Crystal record: Nb2V2Si4As3P (I4mm)

This crystal was derived from TaVSi2As2 (P4mm) by replacing 25% of the As by P in an ordered pattern, then replacing Ta by Nb.

Our DFT code relaxed the cell in r2SCAN, with our DFT code's soft PAW datasets, plane waves to 500 eV, Gaussian smearing of 0.1 eV. A copy was also relaxed with the hybrid HSE06 (our DFT code) and PBEsol (our DFT code).

Computing times, on virtual CPUs of a shared Intel Xeon server
Method | k-points | One run
r2SCAN (our DFT code) | 7×7×7 | 3.6 min on 1 CPU
PBEsol (our DFT code) | 7×7×7 | 2.2 min on 1 CPU
MS1 (VASP) | 7×7×7 | not given
r2SCAN+SOC (our DFT code) | 7×7×7 | 3 min on 4 CPUs
HSE06 (our DFT code) | 7×7×7 | 2.7 min on 16 CPUs
PBEsol+DMFT (w2dynamics) | 8×8×8 | not given
One run is the wall time to compute the 12-atom cell from scratch, at fixed geometry with those k-points, plus any analysis of its bands, orbitals and charges, which differs between methods. DMFT's k-points and times are for primitive cells, which can have fewer atoms, and one run covers its bands and all the iterations of its loop.

The formation energy's elemental references include orthorhombic P. HSE06 tends to make a metal's bands too wide and its moments too large, so a GGA is often nearer to measurement. The density of states is a broadened average over interpolated bands, and can be 20% or more from the value at the Fermi level itself.

The crystal is tetragonal (I4mm). Its primitive cell in extended XYZ format, in Å:
12
Lattice="0 4.851 0 0 0 -4.851 -7.6427 -2.4255 -2.4255" pbc="T T T"
Si -5.627 -1.213 -3.638
Si -5.627 1.213 -6.064
Si -5.627 1.213 -3.638
Si -5.627 -1.213 -6.064
V -3.748 0 -2.426
V -3.748 2.426 -4.851
P -2.821 0 -4.851
As -2.805 2.426 -2.426
As -1.114 0 -2.426
As -1.114 2.426 -4.851
Nb -0.03 0 -4.851
Nb -0.007 2.426 -2.426

At 0 K, PBEsol finds no imaginary vibration at the zone centre.

Formation energy (eV/atom): r2SCAN gives −0.550, HSE06 gives −0.624, PBEsol gives −0.608
Volume per atom (Å³): r2SCAN gives 14.99, HSE06 gives 14.70, PBEsol gives 14.68
Bulk modulus (GPa): r2SCAN gives 162, PBEsol gives 168
Density of states within 0.4 eV of E_F (states/eV per atom): r2SCAN gives 0.24, HSE06 gives 0.16, PBEsol gives 0.27
Shear modulus (GPa): r2SCAN gives 105, PBEsol gives 110

It has no band gap in r2SCAN, and the states at the Fermi level are mainly V d and Nb d. It has none in HSE06 either. Dynamical mean-field theory (PBEsol+DMFT in w2dynamics; U = 3 eV and J = 0.48 eV on Nb d; U = 4.9 eV and J = 0.64 eV on V d; a static U of 2 eV on As p and 2 eV on P p) describes the paramagnet at 600 K. Such results depend on U and J, and some true Mott insulators stay metals. The paramagnet is a Fermi liquid. It has a mass enhancement of 1.1 and no large unscreened d moment.